Relaxed structures: SnS2

A second layer was laid on a sheet of SnS2, in different stackings. The atoms and the in-plane lattice relaxed, and the threefold axis kept the layers from sliding.

A sheet of SnS2, two layers, parallel, S over S, relaxed in PBE+D3(BJ) (Quantum ESPRESSO):
6
Lattice="-1.8308 -3.171 0 3.6615 0 0 0 0 22.5995" pbc="T T F"
S 0 -2.114 6.518
Sn 1.831 -1.057 8.003
S 0 0 9.488
S 0 0 13.112
Sn 0 -2.114 14.596
S 1.831 -1.057 16.081

A sheet of SnS2, two layers, parallel, S over Sn, relaxed in PBE+D3(BJ) (Quantum ESPRESSO):
6
Lattice="-1.8329 -3.1746 0 3.6658 0 0 0 0 21.8995" pbc="T T F"
S 0 -2.116 6.497
Sn 1.833 -1.058 7.98
S 0 0 9.459
S 1.833 -1.058 12.44
Sn 0 0 13.92
S 0 -2.116 15.402
